Relaxed structures: Mg5Au6Ga

Films of Mg5Au6Ga with (001) faces were cut to different thicknesses. Each has the bulk's composition, and bare surfaces. Indices refer to the conventional cell of the ordered crystal (Immm). On the cubic axes of the simpler crystal in which Mg and Ga aren't told apart, (001) is of the type {110}. The in-plane lattice was held at the bulk's, and all atoms relaxed.

Mg5Au6Ga (Immm), relaxed in PBEsol (GPAW):
{"group": "Immm", "cell": {"a": 4.615, "b": 6.43, "c": 13.869}, "sites": [["Au", "4h", 0, 0.2426, 0.5], ["Au", "8l", 0, 0.2543, 0.1629], ["Ga", "2d", 0, 0.5, 0], ["Mg", "2a", 0, 0, 0], ["Mg", "4i", 0, 0, 0.328], ["Mg", "4j", 0, 0.5, 0.334]]}

The (001) surface of Mg5Au6Ga (Immm), 6.9 Å film, relaxed in r2SCAN (VASP):
12
Lattice="4.6256 0 0 0 6.4418 0 0 0 17.7744" pbc="T T F"
Mg 0 0 6.523
Mg 0 3.221 6.516
Au 2.313 1.61 6.692
Au 2.313 4.832 6.692
Ga 2.313 0 8.887
Au 0 1.596 8.887
Mg 2.313 3.221 8.887
Au 0 4.846 8.887
Au 2.313 1.61 11.082
Au 2.313 4.832 11.082
Mg 0 0 11.252
Mg 0 3.221 11.258

The (001) surface of Mg5Au6Ga (Immm), 6.9 Å film, relaxed in PBEsol (GPAW):
12
Lattice="4.6147 0 0 0 6.4305 0 0 0 17.7744" pbc="T T F"
Mg 0 0 6.502
Mg 0 3.215 6.51
Au 2.307 1.604 6.699
Au 2.307 4.827 6.699
Ga 2.307 0 8.887
Au 0 1.583 8.887
Mg 2.307 3.215 8.887
Au 0 4.848 8.887
Au 2.307 1.604 11.075
Au 2.307 4.827 11.075
Mg 0 0 11.272
Mg 0 3.215 11.264

The (001) surface of Mg5Au6Ga (Immm), 13.9 Å film, relaxed in r2SCAN (VASP):
24
Lattice="4.6256 0 0 0 6.4418 0 0 0 24.7006" pbc="T T F"
Mg 0 0 6.465
Mg 0 3.221 6.537
Au 2.313 1.566 6.719
Au 2.313 4.875 6.719
Au 0 1.575 8.862
Mg 2.313 3.221 8.887
Au 0 4.867 8.862
Ga 2.313 0 8.958
Mg 0 0 11.241
Au 2.313 1.607 11.161
Mg 0 3.221 11.19
Au 2.313 4.835 11.161
Mg 2.313 0 13.511
Au 0 1.614 13.54
Mg 2.313 3.221 13.46
Au 0 4.828 13.54
Ga 0 3.221 15.743
Mg 0 0 15.814
Au 2.313 1.646 15.839
Au 2.313 4.796 15.839
Au 0 1.655 17.982
Au 0 4.787 17.982
Mg 2.313 0 18.164
Mg 2.313 3.221 18.236

The (001) surface of Mg5Au6Ga (Immm), 13.9 Å film, relaxed in PBEsol (GPAW):
24
Lattice="4.6147 0 0 0 6.4305 0 0 0 24.7006" pbc="T T F"
Mg 0 0 6.446
Mg 0 3.215 6.533
Au 2.307 1.563 6.736
Au 2.307 4.867 6.736
Au 0 1.562 8.854
Mg 2.307 3.215 8.904
Au 0 4.869 8.854
Ga 2.307 0 8.967
Mg 0 0 11.233
Au 2.307 1.603 11.176
Mg 0 3.215 11.179
Au 2.307 4.828 11.176
Mg 2.307 0 13.522
Au 0 1.612 13.524
Mg 2.307 3.215 13.468
Au 0 4.818 13.524
Ga 0 3.215 15.734
Mg 0 0 15.797
Au 2.307 1.654 15.846
Au 2.307 4.777 15.846
Au 0 1.652 17.965
Au 0 4.778 17.965
Mg 2.307 0 18.168
Mg 2.307 3.215 18.255

The (001) surface of Mg5Au6Ga (Immm), 20.8 Å film, relaxed in r2SCAN (VASP):
36
Lattice="4.6256 0 0 0 6.4418 0 0 0 31.6269" pbc="T T F"
Mg 0 0 6.46
Mg 0 3.221 6.528
Au 2.313 1.57 6.684
Au 2.313 4.872 6.684
Ga 2.313 0 8.916
Au 0 1.576 8.858
Mg 2.313 3.221 8.872
Au 0 4.866 8.858
Au 2.313 1.592 11.152
Mg 0 3.221 11.175
Au 2.313 4.849 11.152
Mg 0 0 11.25
Mg 2.313 3.221 13.437
Mg 2.313 0 13.501
Au 0 1.635 13.542
Au 0 4.807 13.542
Mg 0 0 15.813
Au 2.313 1.644 15.813
Ga 0 3.221 15.813
Au 2.313 4.798 15.813
Mg 2.313 0 18.126
Au 0 1.635 18.085
Au 0 4.807 18.085
Mg 2.313 3.221 18.19
Mg 0 0 20.377
Au 2.313 1.592 20.475
Mg 0 3.221 20.452
Au 2.313 4.849 20.475
Ga 2.313 0 22.711
Au 0 1.576 22.769
Mg 2.313 3.221 22.755
Au 0 4.866 22.769
Au 2.313 1.57 24.943
Au 2.313 4.872 24.943
Mg 0 3.221 25.098
Mg 0 0 25.166

The (001) surface of Mg5Au6Ga (Immm), 20.8 Å film, relaxed in PBEsol (GPAW):
36
Lattice="4.6147 0 0 0 6.4305 0 0 0 31.6269" pbc="T T F"
Mg 0 0 6.459
Mg 0 3.215 6.536
Au 2.307 1.566 6.714
Au 2.307 4.864 6.714
Ga 2.307 0 8.936
Au 0 1.565 8.867
Mg 2.307 3.215 8.895
Au 0 4.865 8.867
Au 2.307 1.59 11.166
Mg 0 3.215 11.182
Au 2.307 4.841 11.166
Mg 0 0 11.257
Mg 2.307 3.215 13.447
Mg 2.307 0 13.511
Au 0 1.632 13.548
Au 0 4.798 13.548
Mg 0 0 15.813
Au 2.307 1.647 15.813
Ga 0 3.215 15.813
Au 2.307 4.784 15.813
Mg 2.307 0 18.116
Au 0 1.632 18.079
Au 0 4.798 18.079
Mg 2.307 3.215 18.18
Mg 0 0 20.37
Mg 0 3.215 20.445
Au 2.307 1.59 20.461
Au 2.307 4.841 20.461
Ga 2.307 0 22.691
Mg 2.307 3.215 22.732
Au 0 1.565 22.76
Au 0 4.865 22.76
Au 2.307 1.566 24.913
Au 2.307 4.864 24.913
Mg 0 3.215 25.091
Mg 0 0 25.168
